Relaxed structures: Ag4Al3

The outermost plane of Ag on both faces of a (100) film of Ag4Al3 was replaced by Li, Cu or Hg. The film has 14 atoms in its cell. They relaxed, at the in-plane lattice that an earlier step gave it.

A (100) film of Ag4Al3, about 11 Å thick ({211} on the underlying cubic axes), relaxed in PBEsol:
14
Lattice="2.8662 0 0 0 7.1465 0 0 0 23.1364" pbc="T T F"
Ag 0 4.383 6.709
Ag 1.433 1.97 7.283
Al 0 6.912 7.765
Al 1.433 4.66 8.895
Al 0 2.256 9.605
Ag 1.433 7.089 10.239
Ag 0 4.694 11.189
Ag 1.433 2.274 11.947
Ag 0 7.026 12.897
Al 1.433 4.712 13.532
Al 0 2.308 14.241
Al 1.433 0.056 15.371
Ag 0 4.998 15.853
Ag 1.433 2.585 16.428

A (100) film of Ag4Al3, about 11 Å thick ({211} on the underlying cubic axes), with Li for the outermost Ag, relaxed in PBEsol:
14
Lattice="2.8662 0 0 0 7.1465 0 0 0 22.7181" pbc="T T F"
Li 0 3.621 6.318
Ag 1.433 1.6 7.429
Al 0 6.509 7.685
Al 1.433 4.295 8.471
Al 0 2.127 9.651
Ag 1.433 7.033 10.069
Ag 0 4.631 10.756
Ag 1.433 2.337 11.963
Ag 0 7.081 12.649
Al 1.433 4.841 13.067
Al 0 2.673 14.248
Al 1.433 0.459 15.033
Ag 0 5.368 15.289
Li 1.433 3.347 16.4

A (100) film of Ag4Al3, about 11 Å thick ({211} on the underlying cubic axes), with Li for the outermost Ag, relaxed in r2SCAN:
14
Lattice="2.8662 0 0 0 7.1465 0 0 0 22.7181" pbc="T T F"
Li 0 3.786 6.333
Ag 1.433 1.677 7.311
Al 0 6.58 7.569
Al 1.433 4.464 8.519
Al 0 2.257 9.523
Ag 1.433 7.108 9.997
Ag 0 4.7 10.849
Ag 1.433 2.267 11.869
Ag 0 7.006 12.721
Al 1.433 4.71 13.195
Al 0 2.504 14.199
Al 1.433 0.388 15.149
Ag 0 5.291 15.407
Li 1.433 3.182 16.386

A (100) film of Ag4Al3, about 11 Å thick ({211} on the underlying cubic axes), with Cu for the outermost Ag, relaxed in PBEsol:
14
Lattice="2.8662 0 0 0 7.1465 0 0 0 22.7181" pbc="T T F"
Ag 1.433 1.064 6.85
Cu 0 3.399 7.28
Al 0 5.988 7.496
Al 0 1.656 9.047
Al 1.433 4.172 9.151
Ag 1.433 6.737 9.985
Ag 1.433 2.248 11.26
Ag 0 4.72 11.458
Ag 0 0.231 12.733
Al 0 2.796 13.567
Al 1.433 5.312 13.671
Al 1.433 0.98 15.222
Cu 1.433 3.569 15.438
Ag 0 5.903 15.868

A (100) film of Ag4Al3, about 11 Å thick ({211} on the underlying cubic axes), with Cu for the outermost Ag, relaxed in r2SCAN:
14
Lattice="2.8662 0 0 0 7.1465 0 0 0 22.7181" pbc="T T F"
Ag 1.433 1.068 6.793
Cu 0 3.416 7.219
Al 0 5.988 7.464
Al 0 1.702 9.007
Al 1.433 4.179 9.112
Ag 1.433 6.755 9.935
Ag 1.433 2.234 11.269
Ag 0 4.734 11.449
Ag 0 0.212 12.783
Al 0 2.789 13.606
Al 1.433 5.266 13.711
Al 1.433 0.98 15.254
Cu 1.433 3.552 15.499
Ag 0 5.9 15.925

A (100) film of Ag4Al3, about 11 Å thick ({211} on the underlying cubic axes), with Hg for the outermost Ag, relaxed in PBEsol:
14
Lattice="2.8662 0 0 0 7.1465 0 0 0 22.7181" pbc="T T F"
Hg 0 4.148 6.163
Ag 1.433 1.728 7.043
Al 0 6.694 7.556
Al 1.433 4.608 8.744
Al 0 2.236 9.321
Ag 1.433 7.057 10.031
Ag 0 4.698 11.066
Ag 1.433 2.27 11.652
Ag 0 7.057 12.687
Al 1.433 4.731 13.397
Al 0 2.36 13.974
Al 1.433 0.274 15.162
Ag 0 5.24 15.675
Hg 1.433 2.82 16.555

A (100) film of Ag4Al3, about 11 Å thick ({211} on the underlying cubic axes), with Hg for the outermost Ag, relaxed in r2SCAN:
14
Lattice="2.8662 0 0 0 7.1465 0 0 0 22.7181" pbc="T T F"
Hg 0 3.983 6.001
Ag 1.433 1.553 7.021
Al 0 6.499 7.399
Al 1.433 4.58 8.753
Al 0 2.27 9.256
Ag 1.433 7.072 9.948
Ag 0 4.732 11.099
Ag 1.433 2.235 11.619
Ag 0 7.042 12.77
Al 1.433 4.698 13.462
Al 0 2.388 13.965
Al 1.433 0.468 15.319
Ag 0 5.415 15.697
Hg 1.433 2.985 16.717
